Trigonal TlHgInCl6 from first principles

The starting structure is a calculated one from the Alexandria database (agm005091447).

We optimised the atoms and lattice with plane-wave r2SCAN in VASP, keeping the symmetry. We then ran the hybrid HSE06 (VASP) on the result. For comparison we relaxed it with PBEsol (VASP).

Computing times, on virtual CPUs of a shared Intel Xeon server
Method | k-points | One run
r2SCAN (VASP) | 4×4×4 | 3.9 min on 1 CPU
PBEsol (VASP) | 4×4×4 | 81 s on 1 CPU
LAK (VASP) | 4×4×4 | 7.3 min on 1 CPU
HSE06 (VASP) | 2×2×2 | 3.8 min on 2 CPUs
DD-RSH-CAM (VASP) | 2×2×2 | 3.5 min on 2 CPUs
One run is the wall time to compute the 9-atom cell from scratch, at fixed geometry with those k-points, plus any analysis of its bands, orbitals and charges, which differs between methods. One run of DD-RSH-CAM (VASP) leaves out the run for its permittivity.

Spin-orbit coupling is left out of the properties listed below, though the crystal holds Hg and Tl.

Property | Method and value
Band gap (eV) | r2SCAN gives 2.95, HSE06 gives 3.63, PBEsol gives 2.46
Formation energy (eV/atom) | r2SCAN gives −1.126, PBEsol gives −0.954
Volume per atom (Å³) | r2SCAN gives 30.78, PBEsol gives 29.88
Mean static permittivity | PBEsol gives 11.3

In r2SCAN the gap is indirect; the valence edge is mainly Cl p and Tl s; the conduction edge is mainly Hg s and Cl p. SOGGA11 in the program VASP disagrees on the volume per atom, giving 39.77 Å³. The hybrid DD-RSH-CAM in the program VASP disagrees on the band gap, giving 4.81 eV.

At 0 K, PBEsol finds no imaginary vibration at the zone centre, though the machine-learned potential SevenNet-l3i5 finds a vibration that is very soft or unstable.

The crystal is trigonal (P312). Its primitive cell in fractional coordinates:
a, b, c = 6.787, 6.787, 6.943 Å; α, β, γ = 90°, 90°, 120°
Cl 0.377 0.0169 0.7134
Cl 0.9831 0.3601 0.7134
Cl 0.6399 0.623 0.7134
Cl 0.9831 0.623 0.2866
Cl 0.6399 0.0169 0.2866
Cl 0.377 0.3601 0.2866
In 0.6667 0.3333 0.5
Hg 0.3333 0.6667 0.5
Tl 0 0 0